Relaxed structures: Ti5Ge3

In Ti5Ge3, one Ge atom in 12 was replaced by Sc or Ta. All runs used one cell of 32 atoms, in which the atoms and the lattice relaxed.

Sc substituting for Ge in Ti5Ge3 (P63/mcm), 1 in 12, relaxed in r2SCAN:
{"group": "Amm2", "cell": {"a": 10.425, "b": 13.23, "c": 7.56}, "sites": [["Ge", "2a", 0, 0, 0.6125], ["Ge", "4c", 0.2615, 0, 0.3948], ["Ge", "4d", 0, 0.1944, 0.1949], ["Ge", "4e", 0.5, 0.1947, 0.1934], ["Ge", "8f", 0.2471, 0.1939, 0.8063], ["Sc", "2b", 0.5, 0, 0.5934], ["Ti", "2a", 0, 0, 0.2535], ["Ti", "2b", 0.5, 0, 0.2161], ["Ti", "4c", 0.2432, 0, 0.7672], ["Ti", "4d", 0, 0.1261, 0.8749], ["Ti", "4e", 0.5, 0.1251, 0.8745], ["Ti", "8f", 0.1232, 0.165, 0.5002], ["Ti", "8f", 0.2475, 0.127, 0.1278], ["Ti", "8f", 0.3725, 0.1725, 0.497]]}

Sc substituting for Ge in Ti5Ge3 (P63/mcm), 1 in 12, relaxed in PBEsol:
{"group": "Amm2", "cell": {"a": 10.319, "b": 13.139, "c": 7.504}, "sites": [["Ge", "2a", 0, 0, 0.6109], ["Ge", "4c", 0.26, 0, 0.395], ["Ge", "4d", 0, 0.1947, 0.1951], ["Ge", "4e", 0.5, 0.1954, 0.1943], ["Ge", "8f", 0.2475, 0.1943, 0.8063], ["Sc", "2b", 0.5, 0, 0.5919], ["Ti", "2a", 0, 0, 0.2519], ["Ti", "2b", 0.5, 0, 0.2125], ["Ti", "4c", 0.243, 0, 0.7673], ["Ti", "4d", 0, 0.1256, 0.875], ["Ti", "4e", 0.5, 0.1251, 0.875], ["Ti", "8f", 0.1235, 0.1652, 0.5003], ["Ti", "8f", 0.2482, 0.1266, 0.1277], ["Ti", "8f", 0.3727, 0.1716, 0.498]]}

Sc substituting for Ge in Ti5Ge3 (P63/mcm), 1 in 12, relaxed in r2SCAN+rVV10:
{"group": "Amm2", "cell": {"a": 10.391, "b": 13.197, "c": 7.54}, "sites": [["Ge", "2a", 0, 0, 0.612], ["Ge", "4c", 0.2614, 0, 0.3951], ["Ge", "4d", 0, 0.1946, 0.1951], ["Ge", "4e", 0.5, 0.1948, 0.1933], ["Ge", "8f", 0.247, 0.194, 0.8062], ["Sc", "2b", 0.5, 0, 0.5933], ["Ti", "2a", 0, 0, 0.2524], ["Ti", "2b", 0.5, 0, 0.2156], ["Ti", "4c", 0.2433, 0, 0.7681], ["Ti", "4d", 0, 0.1257, 0.8752], ["Ti", "4e", 0.5, 0.1249, 0.8743], ["Ti", "8f", 0.1232, 0.1649, 0.5002], ["Ti", "8f", 0.2478, 0.1267, 0.1276], ["Ti", "8f", 0.3725, 0.1723, 0.4971]]}

Sc substituting for Ge in Ti5Ge3 (P63/mcm), 1 in 12, relaxed in HSE06:
{"group": "Amm2", "cell": {"a": 10.382, "b": 13.166, "c": 7.552}, "sites": [["Ge", "2a", 0, 0, 0.6122], ["Ge", "4c", 0.262, 0, 0.395], ["Ge", "4d", 0, 0.195, 0.1955], ["Ge", "4e", 0.5, 0.1949, 0.1933], ["Ge", "8f", 0.2467, 0.1943, 0.8051], ["Sc", "2b", 0.5, 0, 0.5973], ["Ti", "2a", 0, 0, 0.2532], ["Ti", "2b", 0.5, 0, 0.2233], ["Ti", "4c", 0.2431, 0, 0.7682], ["Ti", "4d", 0, 0.1253, 0.8759], ["Ti", "4e", 0.5, 0.1236, 0.8767], ["Ti", "8f", 0.1234, 0.1647, 0.4998], ["Ti", "8f", 0.2472, 0.1262, 0.126], ["Ti", "8f", 0.3729, 0.173, 0.4954]]}

Sc substituting for Ge in Ti5Ge3 (P63/mcm), 1 in 12, relaxed in HSEsol:
{"group": "Amm2", "cell": {"a": 10.289, "b": 13.059, "c": 7.493}, "sites": [["Ge", "2a", 0, 0, 0.6121], ["Ge", "4c", 0.2614, 0, 0.3948], ["Ge", "4d", 0, 0.1951, 0.1957], ["Ge", "4e", 0.5, 0.1952, 0.1934], ["Ge", "8f", 0.2469, 0.1944, 0.8053], ["Sc", "2b", 0.5, 0, 0.5965], ["Ti", "2a", 0, 0, 0.2534], ["Ti", "2b", 0.5, 0, 0.2218], ["Ti", "4c", 0.2429, 0, 0.7674], ["Ti", "4d", 0, 0.1252, 0.876], ["Ti", "4e", 0.5, 0.1236, 0.8762], ["Ti", "8f", 0.1234, 0.1648, 0.5], ["Ti", "8f", 0.2475, 0.1262, 0.1261], ["Ti", "8f", 0.3729, 0.1726, 0.4959]]}

Ta substituting for Ge in Ti5Ge3 (P63/mcm), 1 in 12, relaxed in r2SCAN:
{"group": "Amm2", "cell": {"a": 10.434, "b": 13.159, "c": 7.562}, "sites": [["Ge", "2a", 0, 0, 0.6138], ["Ge", "4c", 0.2628, 0, 0.3951], ["Ge", "4d", 0, 0.1946, 0.1956], ["Ge", "4e", 0.5, 0.1952, 0.1936], ["Ge", "8f", 0.247, 0.1945, 0.8072], ["Ta", "2b", 0.5, 0, 0.5865], ["Ti", "2a", 0, 0, 0.2553], ["Ti", "2b", 0.5, 0, 0.2242], ["Ti", "4c", 0.2501, 0, 0.7569], ["Ti", "4d", 0, 0.1257, 0.877], ["Ti", "4e", 0.5, 0.1202, 0.872], ["Ti", "8f", 0.1236, 0.1653, 0.5006], ["Ti", "8f", 0.2462, 0.1254, 0.1272], ["Ti", "8f", 0.3737, 0.17, 0.5]]}

Ta substituting for Ge in Ti5Ge3 (P63/mcm), 1 in 12, relaxed in PBEsol:
{"group": "Amm2", "cell": {"a": 10.327, "b": 13.073, "c": 7.508}, "sites": [["Ge", "2a", 0, 0, 0.6125], ["Ge", "4c", 0.261, 0, 0.395], ["Ge", "4d", 0, 0.195, 0.1959], ["Ge", "4e", 0.5, 0.1958, 0.1945], ["Ge", "8f", 0.2474, 0.195, 0.8071], ["Ta", "2b", 0.5, 0, 0.5849], ["Ti", "2a", 0, 0, 0.2538], ["Ti", "2b", 0.5, 0, 0.2204], ["Ti", "4c", 0.2494, 0, 0.7576], ["Ti", "4d", 0, 0.1252, 0.8772], ["Ti", "4e", 0.5, 0.1202, 0.8729], ["Ti", "8f", 0.1239, 0.1654, 0.5007], ["Ti", "8f", 0.2469, 0.1252, 0.127], ["Ti", "8f", 0.3738, 0.1692, 0.5007]]}

Ta substituting for Ge in Ti5Ge3 (P63/mcm), 1 in 12, relaxed in r2SCAN+rVV10:
{"group": "Amm2", "cell": {"a": 10.396, "b": 13.128, "c": 7.543}, "sites": [["Ge", "2a", 0, 0, 0.6134], ["Ge", "4c", 0.2625, 0, 0.3953], ["Ge", "4d", 0, 0.1948, 0.1958], ["Ge", "4e", 0.5, 0.1954, 0.1938], ["Ge", "8f", 0.247, 0.1947, 0.8071], ["Ta", "2b", 0.5, 0, 0.5859], ["Ti", "2a", 0, 0, 0.2546], ["Ti", "2b", 0.5, 0, 0.2233], ["Ti", "4c", 0.2499, 0, 0.7578], ["Ti", "4d", 0, 0.1253, 0.8773], ["Ti", "4e", 0.5, 0.1201, 0.8723], ["Ti", "8f", 0.1236, 0.1653, 0.5006], ["Ti", "8f", 0.2466, 0.1252, 0.1269], ["Ti", "8f", 0.3736, 0.1699, 0.5]]}

Ta substituting for Ge in Ti5Ge3 (P63/mcm), 1 in 12, relaxed in HSE06:
{"group": "Amm2", "cell": {"a": 10.392, "b": 13.108, "c": 7.544}, "sites": [["Ge", "2a", 0, 0, 0.6135], ["Ge", "4c", 0.2635, 0, 0.3956], ["Ge", "4d", 0, 0.195, 0.1961], ["Ge", "4e", 0.5, 0.1957, 0.1943], ["Ge", "8f", 0.2467, 0.1951, 0.8065], ["Ta", "2b", 0.5, 0, 0.5862], ["Ti", "2a", 0, 0, 0.2552], ["Ti", "2b", 0.5, 0, 0.2245], ["Ti", "4c", 0.25, 0, 0.759], ["Ti", "4d", 0, 0.1249, 0.8781], ["Ti", "4e", 0.5, 0.1194, 0.873], ["Ti", "8f", 0.1236, 0.1651, 0.5004], ["Ti", "8f", 0.2458, 0.1247, 0.1258], ["Ti", "8f", 0.3738, 0.1705, 0.4994]]}

Ta substituting for Ge in Ti5Ge3 (P63/mcm), 1 in 12, relaxed in HSEsol:
{"group": "Amm2", "cell": {"a": 10.294, "b": 13.001, "c": 7.487}, "sites": [["Ge", "2a", 0, 0, 0.6134], ["Ge", "4c", 0.2626, 0, 0.3952], ["Ge", "4d", 0, 0.1951, 0.1962], ["Ge", "4e", 0.5, 0.1958, 0.1946], ["Ge", "8f", 0.247, 0.1952, 0.8066], ["Ta", "2b", 0.5, 0, 0.5846], ["Ti", "2a", 0, 0, 0.2555], ["Ti", "2b", 0.5, 0, 0.2221], ["Ti", "4c", 0.2496, 0, 0.7589], ["Ti", "4d", 0, 0.1249, 0.8782], ["Ti", "4e", 0.5, 0.1195, 0.8731], ["Ti", "8f", 0.1236, 0.1653, 0.5006], ["Ti", "8f", 0.2462, 0.1247, 0.1258], ["Ti", "8f", 0.3739, 0.1699, 0.4999]]}
